Relaxed structures: NbRu

Superlattices of NbRu and NbNi were built with (110) interfaces. Each has n planes of Ru and then n of Ni, and n was varied. Each stands free: its atoms and lattice relaxed, so the two kinds of layer share one in-plane lattice. The two pure crystals are given unstrained, in the same structure.

NbRu (P4/mmm), unstable to distortion according to a learned potential, relaxed in WC (GPAW):
{"group": "P4/mmm", "cell": {"a": 3.029, "c": 3.388}, "sites": [["Nb", "1a", 0, 0, 0], ["Ru", "1d", 0.5, 0.5, 0.5]]}

Nb2NiRu (P4/mmm), 1 + 1 superlattice, unstable to distortion according to a learned potential, relaxed in PBEsol (VASP):
{"group": "P4/mmm", "cell": {"a": 3.969, "c": 3.699}, "sites": [["Nb", "2f", 0, 0.5, 0], ["Ni", "1d", 0.5, 0.5, 0.5], ["Ru", "1b", 0, 0, 0.5]]}

Nb2NiRu (P4/mmm), 1 + 1 superlattice, unstable to distortion according to a learned potential, relaxed in WC (GPAW):
{"group": "P4/mmm", "cell": {"a": 3.98, "c": 3.702}, "sites": [["Nb", "2f", 0, 0.5, 0], ["Ni", "1d", 0.5, 0.5, 0.5], ["Ru", "1b", 0, 0, 0.5]]}

Nb2NiRu (Pmma), 2 + 2 superlattice, unstable to distortion according to a learned potential, relaxed in PBEsol (VASP):
{"group": "Pmma", "cell": {"a": 3.976, "b": 3.657, "c": 8.03}, "sites": [["Nb", "2e", 0.25, 0, 0.3814], ["Nb", "2e", 0.25, 0, 0.867], ["Ni", "2f", 0.25, 0.5, 0.6187], ["Ru", "2f", 0.25, 0.5, 0.1341]]}

Nb2NiRu (Pmmm), 3 + 3 superlattice, unstable to distortion according to a learned potential, relaxed in PBEsol (VASP):
{"group": "Pmmm", "cell": {"a": 3.619, "b": 3.992, "c": 12.128}, "sites": [["Nb", "1c", 0, 0, 0.5], ["Nb", "1e", 0, 0.5, 0], ["Nb", "2q", 0, 0, 0.1555], ["Nb", "2r", 0, 0.5, 0.3214], ["Ni", "1b", 0.5, 0, 0], ["Ni", "2t", 0.5, 0.5, 0.1601], ["Ru", "1h", 0.5, 0.5, 0.5], ["Ru", "2s", 0.5, 0, 0.3224]]}

Nb2NiRu (Pmma), 4 + 4 superlattice, unstable to distortion according to a learned potential, relaxed in r2SCAN (VASP):
{"group": "Pmma", "cell": {"a": 4.043, "b": 3.616, "c": 16.314}, "sites": [["Nb", "2e", 0.25, 0, 0.0675], ["Nb", "2e", 0.25, 0, 0.3252], ["Nb", "2e", 0.25, 0, 0.5573], ["Nb", "2e", 0.25, 0, 0.799], ["Ni", "2f", 0.25, 0.5, 0.4396], ["Ni", "2f", 0.25, 0.5, 0.6774], ["Ru", "2f", 0.25, 0.5, 0.2], ["Ru", "2f", 0.25, 0.5, 0.9337]]}

Nb2NiRu (Pmma), 4 + 4 superlattice, unstable to distortion according to a learned potential, relaxed in PBEsol (VASP):
{"group": "Pmma", "cell": {"a": 4.008, "b": 3.611, "c": 16.142}, "sites": [["Nb", "2e", 0.25, 0, 0.0671], ["Nb", "2e", 0.25, 0, 0.3245], ["Nb", "2e", 0.25, 0, 0.5576], ["Nb", "2e", 0.25, 0, 0.8], ["Ni", "2f", 0.25, 0.5, 0.4396], ["Ni", "2f", 0.25, 0.5, 0.678], ["Ru", "2f", 0.25, 0.5, 0.1996], ["Ru", "2f", 0.25, 0.5, 0.9338]]}

NbNi (P4/mmm), relaxed in PBEsol (VASP):
{"group": "P4/mmm", "cell": {"a": 2.704, "c": 3.761}, "sites": [["Nb", "1a", 0, 0, 0], ["Ni", "1d", 0.5, 0.5, 0.5]]}

NbNi (P4/mmm), relaxed in WC (GPAW):
{"group": "P4/mmm", "cell": {"a": 2.711, "c": 3.766}, "sites": [["Nb", "1a", 0, 0, 0], ["Ni", "1d", 0.5, 0.5, 0.5]]}
